Relaxed structures: HfO2

Biaxial strain was applied to HfO2 in the (001) plane. Positive strain is tensile. The atoms and the rest of the lattice relaxed, so that the only stress is the imposed one.

HfO2 (Pca21), -1.2% biaxial strain in the (001) plane, relaxed in PBE (Quantum ESPRESSO):
{"group": "Pca2_1", "cell": {"a": 5.224, "b": 5.009, "c": 5.136}, "sites": [["Hf", "4a", 0.0333, 0.2676, 0.2406], ["O", "4a", 0.1335, 0.0704, 0.8815], ["O", "4a", 0.2346, 0.5408, 0.4909]]}

HfO2 (Pca21), -2.4% biaxial strain in the (001) plane, relaxed in PBE (Quantum ESPRESSO):
{"group": "Pca2_1", "cell": {"a": 5.161, "b": 4.948, "c": 5.177}, "sites": [["Hf", "4a", 0.0338, 0.2688, 0.2415], ["O", "4a", 0.1314, 0.0732, 0.8798], ["O", "4a", 0.238, 0.5442, 0.4918]]}

HfO2 (Pca21), -3.6% biaxial strain in the (001) plane, relaxed in PBE (Quantum ESPRESSO):
{"group": "Pca2_1", "cell": {"a": 5.097, "b": 4.887, "c": 5.221}, "sites": [["Hf", "4a", 0.0344, 0.2701, 0.2423], ["O", "4a", 0.1287, 0.0763, 0.8776], ["O", "4a", 0.2409, 0.5475, 0.493]]}

HfO2 (Pca21), -3.6% biaxial strain in the (001) plane, other dimensions held, relaxed in PBE (Quantum ESPRESSO):
{"group": "Pca2_1", "cell": {"a": 5.097, "b": 4.887, "c": 5.1}, "sites": [["Hf", "4a", 0.0343, 0.2702, 0.2443], ["O", "4a", 0.125, 0.0801, 0.8737], ["O", "4a", 0.2425, 0.5487, 0.495]]}
